Relaxed structures: TiVSi4

Films of TiVSi4 with (110) faces were cut to different thicknesses. Each has the bulk's composition, and bare surfaces. Indices refer to the conventional cell of the ordered crystal (F222). The in-plane lattice was held at the bulk's, and all atoms relaxed.

The (110) surface of TiVSi4 (F222), 4.1 Å film, relaxed in PBE (Quantum ESPRESSO):
12
Lattice="4.6911 0 0 0 8.46 0 0 0 16.3588" pbc="T T F"
Si 0 5.624 6.611
Si 2.329 4.635 6.733
Ti 0.834 8.104 7.016
V 3.595 2.612 7.335
Si 3.212 0.124 7.745
Si 1.279 2.166 7.907
Si 2.241 6.396 8.452
Si 0.308 4.354 8.614
V 4.616 6.842 9.024
Ti 2.686 3.874 9.343
Si 1.191 0.405 9.626
Si 3.521 1.394 9.748
